Crystal record: TiCu2Si (P4/mmm)

TiCu2Si was derived from TiCu2Ge (P4/mmm) by replacing Ge by Si.

How was it computed?
r2SCAN: meta-GGA DFT (our DFT code), gave the structure
HSE06: hybrid DFT (our DFT code), relaxed for itself

Computing times, on virtual CPUs of a shared AMD EPYC server
Method | k-points | One run
r2SCAN (our DFT code) | 10×10×9 | 23 s on 1 CPU
OFR2 (VASP) | 10×10×9 | not given
r2SCAN+rVV10 (VASP) | 10×10×9 | not given
HSEsol (our DFT code) | 8×8×7 | 30 s on 2 CPUs
HSE06 (our DFT code) | 8×8×7 | 30 s on 2 CPUs
One run is the wall time to compute the 4-atom cell from scratch, at fixed geometry with those k-points, plus any analysis of its bands, orbitals and charges, which differs between methods.

The plasma energy is the unscreened one, from the bands' slopes on the Fermi surface, which was sampled on a fine grid of its own, and not on the k-mesh. It is not the plasmon's energy, which is shifted by transitions between bands. Among metals that have been measured, Drude fits to optical data mostly come within 10% of such values for simple and noble metals. They are up to about 40% lower for transition metals and their compounds, and lower still for strongly correlated ones. The mean over directions is a root mean square. The product ρλ of resistivity and mean free path follows from the Fermi surface alone, which was sampled on a fine grid of its own, and not on the k-mesh. It assumes one mean free path λ for all electrons, and gives neither ρ nor λ by itself. The smaller it is, the less resistivity a thin film's or wire's surfaces add. As a guide to real films it is rough: among metals that have been measured, fits to resistivity against thickness match it for some, and are larger for most, at times tenfold. The mean over directions is a harmonic one. HSE06 tends to make a metal's bands too wide and its moments too large, so a GGA is often nearer to measurement.

Where are the atoms?
The crystal is tetragonal, P4/mmm (No. 123), with a = 3.651 Å, c = 3.897 Å. Its sites are Ti 1a (0, 0, 0); Cu 2e (0, 1/2, 1/2); Si 1c (1/2, 1/2, 0).

What does the calculation predict?
Method | Formation energy (eV/atom) | Volume per atom (Å³) | Drude plasma energy (mean over directions), in eV | Resistivity times mean free path, ρλ (mean over directions), in 10⁻¹⁶ Ω m²
r2SCAN | −0.292 | 12.98 | 4.66 | 10.8
HSE06 | −0.290 | 13.35 | n/a | n/a

It has no band gap in r2SCAN. It has none in HSEsol or HSE06 either.

What is known of its stability?
At 0 K, PBEsol in our DFT code finds an imaginary vibration in a supercell of 384 atoms, which may only come from too few k-points, though PBEsol in the program VASP finds no imaginary vibration at the zone centre.